Relaxed structures: V4WRu

Biaxial strain was applied to V4WRu in the (001) plane. Positive strain is tensile. Indices refer to the conventional cell of the ordered crystal (Cmmm). On the tetragonal axes of the simpler crystal in which Ru and W aren't told apart, (001) is of the type {110}. The atoms and the rest of the lattice relaxed, so that the only stress is the imposed one.

V4WRu (Cmmm), relaxed in r2SCAN+D3(BJ):
{"group": "Cmmm", "cell": {"a": 4.222, "b": 8.993, "c": 4.227}, "sites": [["Ru", "2c", 0, 0.5, 0.5], ["V", "4i", 0, 0.3318, 0], ["V", "4j", 0, 0.1668, 0.5], ["W", "2a", 0, 0, 0]]}

V4WRu (Cmmm), relaxed in HSE06:
{"group": "Cmmm", "cell": {"a": 4.221, "b": 9.017, "c": 4.223}, "sites": [["Ru", "2c", 0, 0.5, 0.5], ["V", "4i", 0, 0.3315, 0], ["V", "4j", 0, 0.1661, 0.5], ["W", "2a", 0, 0, 0]]}

V4WRu (Cmmm), relaxed in HSEsol:
{"group": "Cmmm", "cell": {"a": 4.191, "b": 8.944, "c": 4.194}, "sites": [["Ru", "2c", 0, 0.5, 0.5], ["V", "4i", 0, 0.3314, 0], ["V", "4j", 0, 0.1665, 0.5], ["W", "2a", 0, 0, 0]]}

V4WRu (Cmmm), -1% biaxial strain in the (001) plane, relaxed in r2SCAN:
{"group": "Cmmm", "cell": {"a": 4.203, "b": 8.951, "c": 4.287}, "sites": [["Ru", "2c", 0, 0.5, 0.5], ["V", "4i", 0, 0.3319, 0], ["V", "4j", 0, 0.1668, 0.5], ["W", "2a", 0, 0, 0]]}

V4WRu (Cmmm), -1% biaxial strain in the (001) plane, relaxed in PBEsol:
{"group": "Cmmm", "cell": {"a": 4.179, "b": 8.893, "c": 4.261}, "sites": [["Ru", "2c", 0, 0.5, 0.5], ["V", "4i", 0, 0.3314, 0], ["V", "4j", 0, 0.1676, 0.5], ["W", "2a", 0, 0, 0]]}

V4WRu (Cmmm), -1% biaxial strain in the (001) plane, relaxed in r2SCAN+D3(BJ):
{"group": "Cmmm", "cell": {"a": 4.179, "b": 8.903, "c": 4.266}, "sites": [["Ru", "2c", 0, 0.5, 0.5], ["V", "4i", 0, 0.3317, 0], ["V", "4j", 0, 0.1671, 0.5], ["W", "2a", 0, 0, 0]]}

V4WRu (Cmmm), -1% biaxial strain in the (001) plane, relaxed in HSE06:
{"group": "Cmmm", "cell": {"a": 4.178, "b": 8.925, "c": 4.26}, "sites": [["Ru", "2c", 0, 0.5, 0.5], ["V", "4i", 0, 0.3314, 0], ["V", "4j", 0, 0.1664, 0.5], ["W", "2a", 0, 0, 0]]}

V4WRu (Cmmm), -2% biaxial strain in the (001) plane, relaxed in r2SCAN:
{"group": "Cmmm", "cell": {"a": 4.161, "b": 8.861, "c": 4.326}, "sites": [["Ru", "2c", 0, 0.5, 0.5], ["V", "4i", 0, 0.3317, 0], ["V", "4j", 0, 0.1671, 0.5], ["W", "2a", 0, 0, 0]]}

V4WRu (Cmmm), -2% biaxial strain in the (001) plane, relaxed in PBEsol:
{"group": "Cmmm", "cell": {"a": 4.136, "b": 8.803, "c": 4.3}, "sites": [["Ru", "2c", 0, 0.5, 0.5], ["V", "4i", 0, 0.3313, 0], ["V", "4j", 0, 0.1679, 0.5], ["W", "2a", 0, 0, 0]]}

V4WRu (Cmmm), -2% biaxial strain in the (001) plane, relaxed in r2SCAN+D3(BJ):
{"group": "Cmmm", "cell": {"a": 4.137, "b": 8.813, "c": 4.304}, "sites": [["Ru", "2c", 0, 0.5, 0.5], ["V", "4i", 0, 0.3315, 0], ["V", "4j", 0, 0.1674, 0.5], ["W", "2a", 0, 0, 0]]}

V4WRu (Cmmm), -2% biaxial strain in the (001) plane, relaxed in HSE06:
{"group": "Cmmm", "cell": {"a": 4.136, "b": 8.835, "c": 4.302}, "sites": [["Ru", "2c", 0, 0.5, 0.5], ["V", "4i", 0, 0.3312, 0], ["V", "4j", 0, 0.1667, 0.5], ["W", "2a", 0, 0, 0]]}

V4WRu (Cmmm), -3% biaxial strain in the (001) plane, relaxed in r2SCAN:
{"group": "Cmmm", "cell": {"a": 4.118, "b": 8.77, "c": 4.366}, "sites": [["Ru", "2c", 0, 0.5, 0.5], ["V", "4i", 0, 0.3315, 0], ["V", "4j", 0, 0.1674, 0.5], ["W", "2a", 0, 0, 0]]}

V4WRu (Cmmm), -3% biaxial strain in the (001) plane, relaxed in PBEsol:
{"group": "Cmmm", "cell": {"a": 4.094, "b": 8.713, "c": 4.34}, "sites": [["Ru", "2c", 0, 0.5, 0.5], ["V", "4i", 0, 0.3311, 0], ["V", "4j", 0, 0.1682, 0.5], ["W", "2a", 0, 0, 0]]}

V4WRu (Cmmm), -3% biaxial strain in the (001) plane, relaxed in r2SCAN+D3(BJ):
{"group": "Cmmm", "cell": {"a": 4.094, "b": 8.723, "c": 4.342}, "sites": [["Ru", "2c", 0, 0.5, 0.5], ["V", "4i", 0, 0.3313, 0], ["V", "4j", 0, 0.1677, 0.5], ["W", "2a", 0, 0, 0]]}

V4WRu (Cmmm), -3% biaxial strain in the (001) plane, relaxed in HSE06:
{"group": "Cmmm", "cell": {"a": 4.094, "b": 8.744, "c": 4.344}, "sites": [["Ru", "2c", 0, 0.5, 0.5], ["V", "4i", 0, 0.331, 0], ["V", "4j", 0, 0.1671, 0.5], ["W", "2a", 0, 0, 0]]}

V4WRu (Cmmm), -3% biaxial strain in the (001) plane, relaxed in HSEsol:
{"group": "Cmmm", "cell": {"a": 4.065, "b": 8.676, "c": 4.312}, "sites": [["Ru", "2c", 0, 0.5, 0.5], ["V", "4i", 0, 0.3309, 0], ["V", "4j", 0, 0.1675, 0.5], ["W", "2a", 0, 0, 0]]}

V4WRu (Cmmm), -3% biaxial strain in the (001) plane, other dimensions held, relaxed in r2SCAN:
{"group": "Cmmm", "cell": {"a": 4.118, "b": 8.77, "c": 4.247}, "sites": [["Ru", "2c", 0, 0.5, 0.5], ["V", "4i", 0, 0.3313, 0], ["V", "4j", 0, 0.1678, 0.5], ["W", "2a", 0, 0, 0]]}

V4WRu (Cmmm), -3% biaxial strain in the (001) plane, other dimensions held, relaxed in PBEsol:
{"group": "Cmmm", "cell": {"a": 4.094, "b": 8.713, "c": 4.222}, "sites": [["Ru", "2c", 0, 0.5, 0.5], ["V", "4i", 0, 0.3308, 0], ["V", "4j", 0, 0.1686, 0.5], ["W", "2a", 0, 0, 0]]}

V4WRu (Cmmm), -3% biaxial strain in the (001) plane, other dimensions held, relaxed in r2SCAN+D3(BJ):
{"group": "Cmmm", "cell": {"a": 4.094, "b": 8.723, "c": 4.228}, "sites": [["Ru", "2c", 0, 0.5, 0.5], ["V", "4i", 0, 0.3311, 0], ["V", "4j", 0, 0.1681, 0.5], ["W", "2a", 0, 0, 0]]}

V4WRu (Cmmm), -3% biaxial strain in the (001) plane, other dimensions held, relaxed in HSE06:
{"group": "Cmmm", "cell": {"a": 4.094, "b": 8.744, "c": 4.225}, "sites": [["Ru", "2c", 0, 0.5, 0.5], ["V", "4i", 0, 0.3308, 0], ["V", "4j", 0, 0.1675, 0.5], ["W", "2a", 0, 0, 0]]}
